Crystal record: In2Bi2S5 (P-3m1)

In2Bi2S5 was derived from In2Bi2Se5 (P-3m1) by replacing Se by S.

How was it computed?
Structure relaxed by r2SCAN+D3(BJ) in our DFT code. Relaxed separately: the hybrid HSE06+D3(BJ) (VASP) and rVV10 (our DFT code).

Computing times, on virtual CPUs of a shared AMD EPYC server
Method | k-points | One run
r2SCAN+D3(BJ) (our DFT code) | 8×8×2 | 33 s on 1 CPU
r2SCAN+D3(BJ) (VASP) | 8×8×2 | not given
rVV10 (our DFT code) | 8×8×2 | 22 s on 1 CPU
r2SCAN+D4 (our DFT code) | 8×8×2 | 21 s on 1 CPU
SCAN+rVV10 (VASP) | 8×8×2 | not given
HSE06+D3(BJ) (VASP) | 8×8×2 | not given
One run is the wall time to compute the 9-atom cell from scratch, at fixed geometry with those k-points, plus any analysis of its bands, orbitals and charges, which differs between methods. HSE06+D3(BJ) (VASP) takes its exact exchange from every second k-point along each axis.

A machine-learned potential finds that this structure, once disturbed, distorts and gains at least 5 meV per atom. The formation energy's elemental references include the S8 molecule. HSE06+D3(BJ) (VASP): In tests on layered crystals, this functional made a layer's own lattice about 1% too small, and put the layers about 3% too close. HSE06+D3(BJ) tends to make a metal's bands too wide and its moments too large, so a GGA is often nearer to measurement. The density of states is a broadened average over interpolated bands, and can be 20% or more from the value at the Fermi level itself.

Where are the atoms?
The crystal is trigonal (P-3m1). Its primitive cell in extended XYZ format, in Å:
9
Lattice="-2.0065 3.4754 0 -2.0065 -3.4754 0 0 0 15.67" pbc="T T T"
S 0 0 0
S -2.007 -1.158 6.455
S -2.007 1.158 9.215
S -2.007 -1.158 12.546
S -2.007 1.158 3.124
In -2.007 -1.158 1.574
In -2.007 1.158 14.096
Bi 0 0 5.047
Bi 0 0 10.623

What does the calculation predict?
Property | Method and value
Formation energy (eV/atom) | r2SCAN+D3(BJ) gives −0.545, HSE06+D3(BJ) gives −0.493, rVV10 gives −0.517
Volume per atom (Å³) | r2SCAN+D3(BJ) gives 24.28, HSE06+D3(BJ) gives 23.12, rVV10 gives 25.39
Bulk modulus (GPa) | rVV10 gives 44
Density of states at E_F (states/eV per atom) | r2SCAN+D3(BJ) gives 0.20, HSE06+D3(BJ) gives 0.17, rVV10 gives 0.20
Shear modulus (GPa) | rVV10 gives 20

It has no band gap in r2SCAN+D3(BJ), and the states at the Fermi level are mainly S p and In s. It has none in HSE06+D3(BJ) either.

What is known of its stability?
At 0 K, rVV10 finds it unstable, with imaginary vibration at the zone centre (down to 121i cm⁻¹).